Relaxed structures: CuFeSb

In CuFeSb, one Cu atom in 8 (6-fold site) was replaced by Li or Pd. All runs used one cell of 24 atoms, in which the atoms and the lattice relaxed.

CuFeSb (R-3m), spin-polarized, relaxed in PBEsol:
{"group": "R-3m", "cell": {"a": 4.049, "c": 19.729}, "sites": [["Cu", "3a", 0, 0, 0], ["Cu", "3b", 0, 0, 0.5], ["Fe", "6c", 0, 0, 0.1312], ["Sb", "6c", 0, 0, 0.2608]]}

Li substituting for Cu (6-fold site) in CuFeSb (R-3m), 1 in 8, spin-polarized, relaxed in PBEsol:
{"group": "R-3m", "cell": {"a": 8.119, "c": 19.681}, "sites": [["Cu", "3b", 0, 0, 0.5], ["Cu", "9d", 0, 0.5, 0.5], ["Cu", "9e", 0, 0.5, 0], ["Fe", "6c", 0, 0, 0.3676], ["Fe", "18h", 0.0043, 0.5021, 0.3685], ["Li", "3a", 0, 0, 0], ["Sb", "6c", 0, 0, 0.2375], ["Sb", "18h", 0.0015, 0.5008, 0.7602]]}

Pd substituting for Cu (6-fold site) in CuFeSb (R-3m), 1 in 8, spin-polarized, relaxed in PBEsol:
{"group": "R-3m", "cell": {"a": 8.153, "c": 19.747}, "sites": [["Cu", "3b", 0, 0, 0.5], ["Cu", "9d", 0, 0.5, 0.5], ["Cu", "9e", 0, 0.5, 0], ["Fe", "6c", 0, 0, 0.3662], ["Fe", "18h", 0.0121, 0.506, 0.3713], ["Pd", "3a", 0, 0, 0], ["Sb", "6c", 0, 0, 0.235], ["Sb", "18h", 0.0004, 0.5002, 0.7587]]}
